Relaxed structures: SbGaSe2Te

In a sheet of SbGaSe2Te, every Ga atom was replaced by As, In or Bi. Each began in the structure of SbGaSe2Te, and the atoms and the in-plane lattice relaxed within its symmetry.

A sheet of SbAsSe2Te, unstable to distortion according to a learned potential, relaxed in PBEsol (VASP):
5
Lattice="3.9514 0 0 -1.9757 3.422 0 0 0 19.5744" pbc="T T F"
Se 1.976 1.141 6.386
As 0 2.281 7.722
Se 0 0 9.393
Sb 1.976 1.141 11.255
Te 0 2.281 13.103

A sheet of SbInSe2Te, relaxed in PBEsol (VASP):
5
Lattice="4.0544 0 0 -2.0272 3.5112 0 0 0 19.8329" pbc="T T F"
Se 2.027 1.17 6.505
In 0 2.341 7.793
Se 0 0 9.589
Sb 2.027 1.17 11.398
Te 0 2.341 13.179

A sheet of SbBiSe2Te, relaxed in PBEsol (VASP):
5
Lattice="4.1379 0 0 -2.0689 3.5835 0 0 0 20.1032" pbc="T T F"
Se 2.069 1.195 6.367
Bi 0 2.389 7.912
Se 0 0 9.833
Sb 2.069 1.195 11.614
Te 0 2.389 13.368

A sheet of SbInSe2Te, held on the lattice of SbGaSe2Te, relaxed in PBEsol (VASP):
5
Lattice="3.9143 0 0 -1.9572 3.3899 0 0 0 19.622" pbc="T T F"
Se 1.957 1.13 6.285
In 0 2.26 7.646
Se 0 0 9.477
Sb 1.957 1.13 11.369
Te 0 2.26 13.216
